Relaxed structures: InSb

Hydrostatic pressure was applied to InSb. The atoms and the lattice relaxed at each pressure.

InSb (P4/mmm), unstable to distortion according to a learned potential, relaxed in PBEsol (VASP):
{"group": "P4/mmm", "cell": {"a": 3.06, "c": 5.997}, "sites": [["In", "1a", 0, 0, 0], ["Sb", "1b", 0, 0, 0.5]]}

InSb (P4/mmm), unstable to distortion according to a learned potential, relaxed in PBE (Quantum ESPRESSO):
{"group": "P4/mmm", "cell": {"a": 3.118, "c": 6.115}, "sites": [["In", "1a", 0, 0, 0], ["Sb", "1b", 0, 0, 0.5]]}

InSb (P4/mmm), unstable to distortion according to a learned potential, relaxed in r2SCAN (VASP):
{"group": "P4/mmm", "cell": {"a": 3.087, "c": 6.05}, "sites": [["In", "1a", 0, 0, 0], ["Sb", "1b", 0, 0, 0.5]]}

InSb (P4/mmm), at 0.5 GPa, relaxed in PBEsol (VASP):
{"group": "P4/mmm", "cell": {"a": 3.05, "c": 5.978}, "sites": [["In", "1a", 0, 0, 0], ["Sb", "1b", 0, 0, 0.5]]}

InSb (P4/mmm), at 1 GPa, relaxed in PBEsol (VASP):
{"group": "P4/mmm", "cell": {"a": 3.04, "c": 5.961}, "sites": [["In", "1a", 0, 0, 0], ["Sb", "1b", 0, 0, 0.5]]}

InSb (P4/mmm), at 1.5 GPa, relaxed in PBEsol (VASP):
{"group": "P4/mmm", "cell": {"a": 3.031, "c": 5.945}, "sites": [["In", "1a", 0, 0, 0], ["Sb", "1b", 0, 0, 0.5]]}

InSb (P4/mmm), at 1.5 GPa, relaxed in PBE (Quantum ESPRESSO):
{"group": "P4/mmm", "cell": {"a": 3.085, "c": 6.053}, "sites": [["In", "1a", 0, 0, 0], ["Sb", "1b", 0, 0, 0.5]]}

InSb (P4/mmm), at 1.5 GPa, relaxed in r2SCAN (VASP):
{"group": "P4/mmm", "cell": {"a": 3.057, "c": 5.996}, "sites": [["In", "1a", 0, 0, 0], ["Sb", "1b", 0, 0, 0.5]]}
